Relaxed structures: ScAlN2

A uniaxial stress strained ScAlN2 along [110]. Positive strain is tensile. Indices refer to the conventional cell of the ordered crystal (P4/mmm). On the cubic axes of the simpler crystal in which Al and Sc aren't told apart, [110] is of the type <100>. The atoms and the rest of the lattice relaxed, so that the only stress is the imposed one.

ScAlN2 (P4/mmm), -0.5% uniaxial strain along [110], relaxed in PBEsol (Quantum ESPRESSO):
{"group": "Cmmm", "cell": {"a": 4.269, "b": 4.296, "c": 4.316}, "sites": [["Al", "2d", 0, 0, 0.5], ["N", "2a", 0, 0, 0], ["N", "2c", 0, 0.5, 0.5], ["Sc", "2b", 0, 0.5, 0]]}

ScAlN2 (P4/mmm), -0.5% uniaxial strain along [110], relaxed in PBE (VASP):
{"group": "Cmmm", "cell": {"a": 4.31, "b": 4.336, "c": 4.358}, "sites": [["Al", "2d", 0, 0, 0.5], ["N", "2a", 0, 0, 0], ["N", "2c", 0, 0.5, 0.5], ["Sc", "2b", 0, 0.5, 0]]}

ScAlN2 (P4/mmm), -1% uniaxial strain along [110], relaxed in PBEsol (Quantum ESPRESSO):
{"group": "Cmmm", "cell": {"a": 4.248, "b": 4.3, "c": 4.322}, "sites": [["Al", "2d", 0, 0, 0.5], ["N", "2a", 0, 0, 0], ["N", "2c", 0, 0.5, 0.5], ["Sc", "2b", 0, 0.5, 0]]}

ScAlN2 (P4/mmm), -1% uniaxial strain along [110], relaxed in PBE (VASP):
{"group": "Cmmm", "cell": {"a": 4.288, "b": 4.341, "c": 4.364}, "sites": [["Al", "2d", 0, 0, 0.5], ["N", "2a", 0, 0, 0], ["N", "2c", 0, 0.5, 0.5], ["Sc", "2b", 0, 0.5, 0]]}

ScAlN2 (P4/mmm), -1.5% uniaxial strain along [110], relaxed in PBEsol (Quantum ESPRESSO):
{"group": "Cmmm", "cell": {"a": 4.227, "b": 4.305, "c": 4.328}, "sites": [["Al", "2d", 0, 0, 0.5], ["N", "2a", 0, 0, 0], ["N", "2c", 0, 0.5, 0.5], ["Sc", "2b", 0, 0.5, 0]]}

ScAlN2 (P4/mmm), -1.5% uniaxial strain along [110], relaxed in PBE (VASP):
{"group": "Cmmm", "cell": {"a": 4.266, "b": 4.347, "c": 4.37}, "sites": [["Al", "2d", 0, 0, 0.5], ["N", "2a", 0, 0, 0], ["N", "2c", 0, 0.5, 0.5], ["Sc", "2b", 0, 0.5, 0]]}

ScAlN2 (P4/mmm), -1.5% uniaxial strain along [110], other dimensions held, relaxed in PBEsol (Quantum ESPRESSO):
{"group": "Cmmm", "cell": {"a": 4.227, "b": 4.291, "c": 4.31}, "sites": [["Al", "2d", 0, 0, 0.5], ["N", "2a", 0, 0, 0], ["N", "2c", 0, 0.5, 0.5], ["Sc", "2b", 0, 0.5, 0]]}

ScAlN2 (P4/mmm), -1.5% uniaxial strain along [110], other dimensions held, relaxed in PBE (VASP):
{"group": "Cmmm", "cell": {"a": 4.266, "b": 4.331, "c": 4.352}, "sites": [["Al", "2d", 0, 0, 0.5], ["N", "2a", 0, 0, 0], ["N", "2c", 0, 0.5, 0.5], ["Sc", "2b", 0, 0.5, 0]]}
